Au2CdPbS2Se2 (Fmm2)

This crystal was modelled from Ag2CdSnS2Se2 (Fmm2) by replacing Sn by Pb, then replacing Ag by Au.

How was it computed?
r2SCAN: meta-GGA DFT (our DFT code), gave the structure
PBEsol: plane-wave DFT (our DFT code), relaxed for itself
PET-OMAD-S: machine-learned potential, relaxed for itself

Computing times, on virtual CPUs of a shared AMD EPYC server
Method | k-points | One run
r2SCAN (our DFT code) | 7×7×7 | 2.5 min on 1 CPU
PBEsol (our DFT code) | 7×7×7 | 2.1 min on 1 CPU
r2SCAN+D3(BJ) (VASP) | 7×7×7 | not given
HISS (our DFT code) | 7×7×7 | 99 s on 16 CPUs
HSE06 (our DFT code) | 7×7×7 | 1.9 min on 12 CPUs
PET-OMAD-S | n/a | under 1 s on 1 CPU
One run is the wall time to compute the 8-atom cell from scratch, at fixed geometry with those k-points, plus any analysis of its bands, orbitals and charges, which differs between methods.

A machine-learned potential finds that this structure, once disturbed, distorts and gains at least 51 meV per atom. r2SCAN: This metal's phonons change too much with the k-mesh or smearing to give. The formation energy's elemental references include the S8 molecule. The density of states is a broadened average over interpolated bands, and can be 20% or more from the value at the Fermi level itself.

Where are the atoms?
The crystal is orthorhombic (Fmm2). Its primitive cell in extended XYZ format, in Å:
8
Lattice="0 4.35 -5.8123 -4.2243 0 -5.8123 -4.2243 4.35 0" pbc="T T T"
S -2.06 4.35 -4.67
S -6.389 4.35 -4.67
Se -4.224 2.227 -7.326
Se -4.224 6.473 -7.326
Au -2.112 2.175 -5.684
Au -6.336 6.525 -11.497
Cd -4.224 4.35 -8.919
Pb -4.224 4.35 -3.098

What does the calculation predict?
Property | Method and value
Formation energy (eV/atom) | r2SCAN gives −0.212, PBEsol gives −0.129, PET-OMAD-S gives −0.118
Volume per atom (Å³) | r2SCAN gives 26.70, PBEsol gives 26.09, PET-OMAD-S gives 26.13
Bulk modulus (GPa) | PBEsol gives 60
Density of states at E_F (states/eV per atom) | r2SCAN gives 0.35, PBEsol gives 0.43

It has no band gap in r2SCAN, and the states at the Fermi level are mainly Se p, S p and Au d. OptB88-vdW in the program VASP has no result, as its relaxation didn't settle in 14 steps.

What is known of its stability?
At 0 K, PBEsol finds no imaginary vibration at the zone centre, though PET-OMAD-S finds a vibration that is very soft or unstable.